Relaxed structures from a DFT study of InGaZnO4 (R3m) with Ti on 6.25% of the In sites (7.7×10²⁰ cm⁻³); crystal with Ga and Zn in separate layers, periodic array of neutral dopants, at the undoped r2SCAN lattice

They can include metastable forms, forms that only their symmetry keeps from distorting, and reference structures, such as a clean host or a free molecule. Many lattices were held, and may come from another functional.

A doped cell (16 Ga, 15 In, 64 O, 1 Ti and 16 Zn atoms), relaxed in r2SCAN on the undoped crystal's lattice:
112
Lattice="-6.6213 3.8228 8.5883 6.6213 3.8228 8.5883 0 7.6456 -8.5883" pbc="T T T"
O -0.011 7.634 -6.039
O 0.005 3.831 -4.11
O 1.651 6.682 -4.11
O -1.804 6.776 -4.085
O -3.311 9.386 -4.085
O -0.026 9.542 -4.089
O 3.311 9.555 -4.103
In -0.017 7.636 -3.071
O -0.033 5.753 -1.999
O -1.823 8.504 -2.006
O 1.628 8.59 -1.991
Zn 1.65 2.864 -0.001
Zn -3.311 5.748 -0.001
Zn -0.002 5.735 -0.016
Zn 3.311 5.741 -0.001
Zn -4.954 8.594 -0.001
Zn -1.668 8.594 -0.001
Zn 1.654 8.603 -0.026
Zn 3.311 11.468 0.006
O -1.662 4.778 0.541
O -0.003 7.652 0.541
O -4.97 10.507 0.541
O -1.652 10.507 0.541
O 1.638 10.502 0.542
O 4.984 10.502 0.542
O -0.013 1.904 0.562
O 1.652 4.78 0.554
O -3.311 7.646 0.567
O 3.311 7.66 0.562
O 3.311 11.468 2.399
Ga -0.011 1.905 2.527
O -1.672 2.863 2.55
O 1.645 2.861 2.52
Ga -1.66 4.78 2.521
Ga 1.653 4.78 2.529
O -3.311 5.735 2.5
O -0.005 5.737 2.504
O 3.311 5.747 2.52
Ga -3.311 7.646 2.538
Ga -0.004 7.649 2.521
Ga 3.311 7.659 2.527
O -4.965 8.601 2.5
O -1.656 8.601 2.5
O 1.651 8.617 2.55
O 4.971 8.617 2.55
Ga -4.967 10.508 2.521
Ga -1.655 10.508 2.521
Ga 1.67 10.521 2.518
Ga 4.951 10.521 2.518
O -3.311 11.463 2.504
O 0.011 11.456 2.55
O -4.957 4.779 4.478
O -1.665 4.779 4.478
O 1.653 4.78 4.485
O 4.968 4.78 4.485
O -3.311 7.646 4.487
O -0.005 7.654 4.478
O 3.311 7.676 4.499
O -1.651 10.504 4.478
O 1.804 10.598 4.503
O 0.026 13.365 4.499
In -1.672 2.857 5.517
In 1.655 8.621 5.517
In 4.966 8.621 5.517
In 0.017 11.458 5.517
In 1.654 2.866 5.558
In -3.311 5.736 5.56
In -0.002 5.735 5.55
In 3.311 5.735 5.558
In -4.964 8.6 5.56
In -1.657 8.6 5.56
In -3.311 11.466 5.55
Ti 3.311 11.468 5.638
O -3.311 3.785 6.589
O -0.024 3.805 6.597
O 3.311 3.823 6.618
O -4.97 6.688 6.617
O -1.651 6.688 6.617
O 1.659 6.719 6.597
O 4.962 6.719 6.597
O -3.311 9.562 6.617
O 0.033 9.576 6.589
O 3.311 9.751 6.582
O 1.823 12.327 6.582
O -1.628 12.413 6.597
Zn -3.311 3.821 8.573
Zn 0.001 3.821 8.562
Zn -1.65 6.687 8.587
Zn 1.658 6.69 8.562
Zn 4.964 6.69 8.562
Zn 0.002 9.558 8.572
Zn -1.654 12.426 8.562
O -3.311 5.731 9.142
O 3.311 5.755 9.131
O -1.652 8.603 9.142
O 1.662 8.601 9.129
O 0.003 11.474 9.129
O 0.013 5.727 9.151
Ga -3.311 5.732 11.117
Ga 0.011 5.728 11.116
Ga 3.311 5.717 11.106
O -1.645 6.684 11.108
O 1.672 6.686 11.138
Ga -1.653 8.603 11.117
Ga 1.66 8.603 11.11
O 0.005 9.56 11.092
Ga 0.004 11.471 11.11
In -1.654 6.689 14.147
In 1.672 6.68 14.105
In 0.002 9.558 14.139
O 0.024 7.628 15.185
Zn -0.001 7.643 17.151
